Relaxed structures: GaAlP2

One point defect at a time was put into GaAlP2: P-on-Al antisite; Ga vacancy. The perfect cell has 32 atoms. Its lattice was held, and the atoms relaxed.

A neutral P-on-Al antisite in GaAlP2 (P-4m2), 32-atom cell, relaxed in PBEsol (VASP):
{"group": "I-42m", "cell": {"a": 10.917, "c": 10.896}, "sites": [["Al", "2a", 0, 0, 0], ["Al", "4c", 0, 0.5, 0], ["Al", "8i", 0.2498, 0.2498, 0.0008], ["Ga", "16j", 0.001, 0.2502, 0.7501], ["P", "2b", 0, 0, 0.5], ["P", "8i", 0.1251, 0.1251, 0.8751], ["P", "8i", 0.1269, 0.1269, 0.373], ["P", "16j", 0.1247, 0.3749, 0.1252]]}

A neutral Ga vacancy in GaAlP2 (P-4m2), 32-atom cell, spin-polarized, relaxed in PBEsol (VASP):
{"group": "I-42m", "cell": {"a": 10.917, "c": 10.896}, "sites": [["Al", "16j", 0.0007, 0.247, 0.7535], ["Ga", "2b", 0, 0, 0.5], ["Ga", "4c", 0, 0.5, 0], ["Ga", "8i", 0.2477, 0.2477, 0.9992], ["P", "8i", 0.1196, 0.1196, 0.8824], ["P", "8i", 0.1254, 0.1254, 0.3747], ["P", "16j", 0.1249, 0.3738, 0.6255]]}
